Relaxed structures: Sc4PS4

One point defect at a time was put into Sc4PS4: P vacancy; S vacancy; Sc vacancy. The perfect cell has 36 atoms. Its lattice was held, and the atoms relaxed.

Sc4PS4 (I4/m), relaxed in r2SCAN+rVV10:
{"group": "I4/m", "cell": {"a": 8.24, "c": 5.208}, "sites": [["P", "2a", 0, 0, 0], ["S", "8h", 0.1003, 0.3064, 0.5], ["Sc", "8h", 0.0998, 0.2903, 0]]}

A neutral P vacancy in Sc4PS4 (I4/m), 36-atom cell, relaxed in r2SCAN:
{"group": "I4/m", "cell": {"a": 11.702, "c": 10.447}, "sites": [["P", "2b", 0, 0, 0.5], ["P", "4d", 0, 0.5, 0.25], ["S", "8h", 0.0946, 0.7043, 0.5], ["S", "8h", 0.1055, 0.7115, 0], ["S", "16i", 0.1029, 0.2022, 0.2461], ["Sc", "8h", 0.0968, 0.1919, 0.5], ["Sc", "8h", 0.1034, 0.2228, 0], ["Sc", "16i", 0.0939, 0.6959, 0.2486]]}

A neutral P vacancy in Sc4PS4 (I4/m), 36-atom cell, relaxed in PBEsol:
{"group": "I4/m", "cell": {"a": 11.526, "c": 10.327}, "sites": [["P", "2b", 0, 0, 0.5], ["P", "4d", 0, 0.5, 0.25], ["S", "8h", 0.0923, 0.7013, 0.5], ["S", "8h", 0.105, 0.7086, 0], ["S", "16i", 0.1016, 0.1996, 0.2461], ["Sc", "8h", 0.099, 0.1929, 0.5], ["Sc", "8h", 0.1042, 0.2227, 0], ["Sc", "16i", 0.0955, 0.6969, 0.2485]]}

A neutral P vacancy in Sc4PS4 (I4/m), 36-atom cell, relaxed in r2SCAN+rVV10:
{"group": "I4/m", "cell": {"a": 11.653, "c": 10.416}, "sites": [["P", "2b", 0, 0, 0.5], ["P", "4d", 0, 0.5, 0.25], ["S", "8h", 0.0975, 0.703, 0.5], ["S", "8h", 0.1045, 0.7089, 0], ["S", "16i", 0.1023, 0.2013, 0.247], ["Sc", "8h", 0.0964, 0.1929, 0.5], ["Sc", "8h", 0.1018, 0.2161, 0], ["Sc", "16i", 0.0947, 0.6957, 0.2489]]}

A neutral S vacancy in Sc4PS4 (I4/m), 36-atom cell, relaxed in r2SCAN:
35
Lattice="0 8.2743 5.2236 -8.2743 0 -5.2236 0 -8.2743 5.2236" pbc="T T T"
S -7.432 -2.55 -2.612
S -5.701 0.84 -2.634
S -6.688 -4.971 0
Sc -7.456 -2.372 0
S -4.976 -1.595 0
Sc -2.413 -0.833 0
P -0.008 -0.002 0
Sc -5.894 0.818 0
S -3.301 1.596 0
S -6.682 3.297 0
Sc -7.44 5.881 0
P -4.128 -4.165 2.543
Sc -6.535 -4.974 2.601
Sc -1.738 -3.304 2.601
S -7.432 -2.55 2.612
Sc -4.956 -1.753 2.608
S -2.549 -0.832 2.622
S -5.701 0.84 2.634
Sc -3.291 1.716 2.555
S -0.842 2.544 2.622
Sc -6.535 3.301 2.622
Sc -1.738 4.971 2.623
Sc -4.956 6.521 2.616
Sc -3.291 -6.558 2.669
P -4.128 4.11 2.681
Sc -0.833 -5.859 5.224
S -1.603 -3.284 5.224
S -4.962 -1.569 5.224
Sc -2.404 -0.842 5.224
P -0.015 0.019 5.224
Sc -5.941 0.821 5.224
Sc -0.807 2.429 5.224
S -1.583 4.972 5.224
S -2.549 -0.832 7.825
S -0.842 2.544 7.825

A neutral S vacancy in Sc4PS4 (I4/m), 36-atom cell, relaxed in PBEsol:
35
Lattice="0 8.1502 5.1637 -8.1502 0 -5.1637 0 -8.1502 5.1637" pbc="T T T"
S -7.333 -2.477 -2.582
S -5.652 0.816 -2.601
S -6.556 -4.878 0
Sc -7.345 -2.358 0
S -4.887 -1.612 0
Sc -2.397 -0.814 0
P -0.003 0.001 0
Sc -5.782 0.799 0
S -3.266 1.607 0
S -6.548 3.261 0
Sc -7.329 5.774 0
P -4.069 -4.101 2.502
Sc -3.253 1.677 2.509
Sc -6.464 -4.897 2.57
Sc -1.688 -3.259 2.565
S -7.333 -2.477 2.582
Sc -4.879 -1.697 2.577
S -2.476 -0.806 2.594
S -5.652 0.816 2.601
S -0.82 2.47 2.594
Sc -6.464 3.253 2.594
Sc -1.688 4.891 2.599
Sc -4.879 6.453 2.587
Sc -3.253 -6.474 2.655
P -4.069 4.049 2.662
Sc -0.816 -5.75 5.164
S -1.61 -3.253 5.164
S -4.88 -1.58 5.164
Sc -2.382 -0.859 5.164
P -0.021 0.022 5.164
Sc -5.828 0.814 5.164
Sc -0.779 2.43 5.164
S -1.592 4.892 5.164
S -2.476 -0.806 7.733
S -0.82 2.47 7.733

A neutral S vacancy in Sc4PS4 (I4/m), 36-atom cell, relaxed in r2SCAN+rVV10:
35
Lattice="0 8.2399 5.208 -8.2399 0 -5.208 0 -8.2399 5.208" pbc="T T T"
S -7.407 -2.528 -2.604
S -5.689 0.831 -2.624
S -6.65 -4.944 0
Sc -7.426 -2.369 0
S -4.95 -1.599 0
Sc -2.404 -0.825 0
P -0.002 0.001 0
Sc -5.864 0.814 0
S -3.293 1.601 0
S -6.648 3.288 0
Sc -7.41 5.852 0
P -4.112 -4.147 2.531
Sc -6.514 -4.951 2.595
Sc -1.725 -3.291 2.593
S -7.407 -2.528 2.604
Sc -4.935 -1.739 2.6
S -2.526 -0.824 2.614
S -5.689 0.831 2.624
Sc -3.281 1.705 2.555
S -0.834 2.522 2.614
Sc -6.514 3.288 2.613
Sc -1.725 4.948 2.615
Sc -4.935 6.5 2.608
Sc -3.281 -6.535 2.653
P -4.112 4.092 2.677
Sc -0.828 -5.83 5.208
S -1.608 -3.276 5.208
S -4.937 -1.577 5.208
Sc -2.4 -0.836 5.208
P -0.016 0.019 5.208
Sc -5.899 0.82 5.208
Sc -0.81 2.423 5.208
S -1.587 4.949 5.208
S -2.526 -0.824 7.802
S -0.834 2.522 7.802

A neutral Sc vacancy in Sc4PS4 (I4/m), 36-atom cell, relaxed in r2SCAN:
35
Lattice="0 8.2743 5.2236 -8.2743 0 -5.2236 0 -8.2743 5.2236" pbc="T T T"
S -7.426 -2.58 -2.617
S -5.698 0.853 -2.56
S -6.732 -4.913 0
Sc -7.456 -2.417 0
S -5 -1.585 0
Sc -2.378 -0.816 0
P -0.052 -0.01 0
Sc -5.874 0.827 0
S -3.275 1.59 0
S -6.687 3.293 0
Sc -7.43 5.97 0
Sc -6.511 -5.02 2.546
Sc -4.987 6.581 2.55
Sc -3.349 -6.532 2.574
P -4.137 -4.128 2.577
Sc -1.756 -3.32 2.613
S -7.426 -2.58 2.617
S -2.57 -0.855 2.621
S -5.698 0.853 2.56
Sc -3.349 1.743 2.649
S -0.849 2.557 2.611
P -4.137 4.146 2.646
Sc -1.756 4.954 2.611
Sc -4.987 -1.693 2.674
Sc -6.511 3.255 2.677
Sc -0.777 -5.945 5.224
S -1.603 -3.282 5.224
S -4.968 -1.603 5.224
Sc -2.441 -0.807 5.224
P -0.008 -0.016 5.224
S -3.202 1.598 5.224
Sc -0.804 2.375 5.224
S -1.558 4.98 5.224
S -2.57 -0.855 7.826
S -0.849 2.557 7.836

A neutral Sc vacancy in Sc4PS4 (I4/m), 36-atom cell, relaxed in PBEsol:
35
Lattice="0 8.1502 5.1637 -8.1502 0 -5.1637 0 -8.1502 5.1637" pbc="T T T"
S -7.327 -2.509 -2.585
S -5.641 0.829 -2.55
S -6.593 -4.852 0
Sc -7.346 -2.401 0
S -4.904 -1.591 0
Sc -2.36 -0.8 0
P -0.032 0 0
Sc -5.771 0.809 0
S -3.247 1.596 0
S -6.561 3.26 0
Sc -7.321 5.842 0
Sc -3.295 -6.456 2.546
Sc -6.436 -4.938 2.527
S -5.641 0.829 2.55
Sc -4.904 6.499 2.53
P -4.073 -4.065 2.552
Sc -1.703 -3.271 2.584
S -7.327 -2.509 2.585
Sc -4.904 -1.651 2.634
S -2.493 -0.826 2.59
Sc -3.295 1.694 2.617
S -0.822 2.485 2.583
Sc -6.436 3.212 2.637
P -4.073 4.085 2.612
Sc -1.703 4.879 2.58
Sc -0.775 -5.819 5.164
S -1.607 -3.251 5.164
S -4.891 -1.586 5.164
Sc -2.425 -0.796 5.164
P -0.007 -0.017 5.164
S -3.188 1.598 5.164
Sc -0.799 2.363 5.164
S -1.569 4.891 5.164
S -2.493 -0.826 7.738
S -0.822 2.485 7.745

A neutral Sc vacancy in Sc4PS4 (I4/m), 36-atom cell, relaxed in r2SCAN+rVV10:
35
Lattice="0 8.2399 5.208 -8.2399 0 -5.208 0 -8.2399 5.208" pbc="T T T"
S -7.401 -2.56 -2.608
S -5.687 0.843 -2.561
S -6.687 -4.898 0
Sc -7.424 -2.413 0
S -4.969 -1.588 0
Sc -2.367 -0.809 0
P -0.038 -0.006 0
Sc -5.845 0.822 0
S -3.268 1.594 0
S -6.651 3.285 0
Sc -7.398 5.937 0
Sc -6.49 -4.998 2.541
Sc -4.965 6.559 2.545
Sc -3.337 -6.51 2.566
P -4.12 -4.11 2.572
Sc -1.743 -3.307 2.605
S -7.401 -2.56 2.608
S -2.547 -0.845 2.612
S -5.687 0.843 2.561
Sc -3.337 1.73 2.642
S -0.842 2.535 2.604
P -4.12 4.13 2.636
Sc -1.743 4.933 2.603
Sc -4.965 -1.681 2.663
Sc -6.49 3.242 2.667
Sc -0.773 -5.912 5.208
S -1.604 -3.276 5.208
S -4.943 -1.599 5.208
Sc -2.436 -0.803 5.208
P -0.008 -0.017 5.208
S -3.205 1.599 5.208
Sc -0.804 2.371 5.208
S -1.562 4.956 5.208
S -2.547 -0.845 7.804
S -0.842 2.535 7.812
